Relaxed structures: Mn6SiGeC2

Biaxial strain was applied to Mn6SiGeC2 in the (001) plane. Positive strain is tensile. The atoms and the rest of the lattice relaxed, so that the only stress is the imposed one.

Mn6SiGeC2 (I-42m), spin-polarized, relaxed in r2SCAN:
{"group": "I-42m", "cell": {"a": 5.242, "c": 8.351}, "sites": [["C", "4d", 0, 0.5, 0.25], ["Ge", "2a", 0, 0, 0], ["Mn", "4c", 0, 0.5, 0], ["Mn", "8i", 0.1782, 0.1782, 0.2544], ["Si", "2b", 0, 0, 0.5]]}

Mn6SiGeC2 (I-42m), spin-polarized, relaxed in r2SCAN+rVV10:
{"group": "I-42m", "cell": {"a": 5.228, "c": 8.318}, "sites": [["C", "4d", 0, 0.5, 0.25], ["Ge", "2a", 0, 0, 0], ["Mn", "4c", 0, 0.5, 0], ["Mn", "8i", 0.1783, 0.1783, 0.2542], ["Si", "2b", 0, 0, 0.5]]}

Mn6SiGeC2 (I-42m), +1% biaxial strain in the (001) plane, spin-polarized, relaxed in r2SCAN:
{"group": "I-42m", "cell": {"a": 5.295, "c": 8.317}, "sites": [["C", "4d", 0, 0.5, 0.25], ["Ge", "2a", 0, 0, 0], ["Mn", "4c", 0, 0.5, 0], ["Mn", "8i", 0.1791, 0.1791, 0.2545], ["Si", "2b", 0, 0, 0.5]]}

Mn6SiGeC2 (I-42m), +1% biaxial strain in the (001) plane, spin-polarized, relaxed in PBEsol (doubtful):
{"group": "I-42m", "cell": {"a": 5.204, "c": 7.793}, "sites": [["C", "4d", 0, 0.5, 0.25], ["Ge", "2a", 0, 0, 0], ["Mn", "4c", 0, 0.5, 0], ["Mn", "8i", 0.1796, 0.1796, 0.2538], ["Si", "2b", 0, 0, 0.5]]}

Mn6SiGeC2 (I-42m), +1% biaxial strain in the (001) plane, spin-polarized, relaxed in r2SCAN+rVV10:
{"group": "I-42m", "cell": {"a": 5.28, "c": 8.285}, "sites": [["C", "4d", 0, 0.5, 0.25], ["Ge", "2a", 0, 0, 0], ["Mn", "4c", 0, 0.5, 0], ["Mn", "8i", 0.1793, 0.1793, 0.2543], ["Si", "2b", 0, 0, 0.5]]}

Mn6SiGeC2 (I-42m), +2% biaxial strain in the (001) plane, spin-polarized, relaxed in r2SCAN:
{"group": "I-42m", "cell": {"a": 5.347, "c": 8.288}, "sites": [["C", "4d", 0, 0.5, 0.25], ["Ge", "2a", 0, 0, 0], ["Mn", "4c", 0, 0.5, 0], ["Mn", "8i", 0.1801, 0.1801, 0.2548], ["Si", "2b", 0, 0, 0.5]]}

Mn6SiGeC2 (I-42m), +2% biaxial strain in the (001) plane, spin-polarized, relaxed in PBEsol (doubtful):
{"group": "I-42m", "cell": {"a": 5.255, "c": 7.762}, "sites": [["C", "4d", 0, 0.5, 0.25], ["Ge", "2a", 0, 0, 0], ["Mn", "4c", 0, 0.5, 0], ["Mn", "8i", 0.1808, 0.1808, 0.2536], ["Si", "2b", 0, 0, 0.5]]}

Mn6SiGeC2 (I-42m), +2% biaxial strain in the (001) plane, spin-polarized, relaxed in r2SCAN+rVV10:
{"group": "I-42m", "cell": {"a": 5.332, "c": 8.254}, "sites": [["C", "4d", 0, 0.5, 0.25], ["Ge", "2a", 0, 0, 0], ["Mn", "4c", 0, 0.5, 0], ["Mn", "8i", 0.1803, 0.1803, 0.2545], ["Si", "2b", 0, 0, 0.5]]}

Mn6SiGeC2 (I-42m), +3% biaxial strain in the (001) plane, spin-polarized, relaxed in r2SCAN:
{"group": "I-42m", "cell": {"a": 5.4, "c": 8.258}, "sites": [["C", "4d", 0, 0.5, 0.25], ["Ge", "2a", 0, 0, 0], ["Mn", "4c", 0, 0.5, 0], ["Mn", "8i", 0.1812, 0.1812, 0.255], ["Si", "2b", 0, 0, 0.5]]}

Mn6SiGeC2 (I-42m), +3% biaxial strain in the (001) plane, spin-polarized, relaxed in PBEsol (doubtful):
{"group": "I-42m", "cell": {"a": 5.307, "c": 7.732}, "sites": [["C", "4d", 0, 0.5, 0.25], ["Ge", "2a", 0, 0, 0], ["Mn", "4c", 0, 0.5, 0], ["Mn", "8i", 0.1822, 0.1822, 0.2535], ["Si", "2b", 0, 0, 0.5]]}

Mn6SiGeC2 (I-42m), +3% biaxial strain in the (001) plane, spin-polarized, relaxed in r2SCAN+rVV10:
{"group": "I-42m", "cell": {"a": 5.385, "c": 8.225}, "sites": [["C", "4d", 0, 0.5, 0.25], ["Ge", "2a", 0, 0, 0], ["Mn", "4c", 0, 0.5, 0], ["Mn", "8i", 0.1814, 0.1814, 0.2547], ["Si", "2b", 0, 0, 0.5]]}

Mn6SiGeC2 (I-42m), +3% biaxial strain in the (001) plane, other dimensions held, spin-polarized, relaxed in r2SCAN:
{"group": "I-42m", "cell": {"a": 5.4, "c": 8.351}, "sites": [["C", "4d", 0, 0.5, 0.25], ["Ge", "2a", 0, 0, 0], ["Mn", "4c", 0, 0.5, 0], ["Mn", "8i", 0.1801, 0.1801, 0.2553], ["Si", "2b", 0, 0, 0.5]]}

Mn6SiGeC2 (I-42m), +3% biaxial strain in the (001) plane, other dimensions held, spin-polarized, relaxed in PBEsol (doubtful):
{"group": "I-42m", "cell": {"a": 5.307, "c": 7.826}, "sites": [["C", "4d", 0, 0.5, 0.25], ["Ge", "2a", 0, 0, 0], ["Mn", "4c", 0, 0.5, 0], ["Mn", "8i", 0.1806, 0.1806, 0.2536], ["Si", "2b", 0, 0, 0.5]]}

Mn6SiGeC2 (I-42m), +3% biaxial strain in the (001) plane, other dimensions held, spin-polarized, relaxed in r2SCAN+rVV10:
{"group": "I-42m", "cell": {"a": 5.385, "c": 8.32}, "sites": [["C", "4d", 0, 0.5, 0.25], ["Ge", "2a", 0, 0, 0], ["Mn", "4c", 0, 0.5, 0], ["Mn", "8i", 0.1804, 0.1804, 0.255], ["Si", "2b", 0, 0, 0.5]]}
